Relaxed structures: Pb4TeSe3

One point defect at a time was put into Pb4TeSe3: Te vacancy; Cu interstitial. The perfect cell has 32 atoms. Its lattice was held, and the atoms relaxed.

A neutral Cu interstitial in Pb4TeSe3 (Pm-3m), 32-atom cell, relaxed in PBEsol:
{"group": "R3m", "cell": {"a": 17.538, "c": 10.74}, "sites": [["Cu", "3a", 0, 0, 0.4802], ["Pb", "3a", 0, 0, 0.2153], ["Pb", "9b", 0.005, 0.5025, 0.2533], ["Pb", "9b", 0.0835, 0.1669, 0.9088], ["Pb", "9b", 0.1817, 0.0909, 0.5972], ["Pb", "18c", 0.0883, 0.4202, 0.9205], ["Se", "9b", 0.0793, 0.1587, 0.421], ["Se", "9b", 0.1697, 0.0848, 0.0758], ["Se", "18c", 0, 0.2543, 0.7545], ["Te", "3a", 0, 0, 0.7366], ["Te", "9b", 0.0056, 0.5028, 0.75]]}
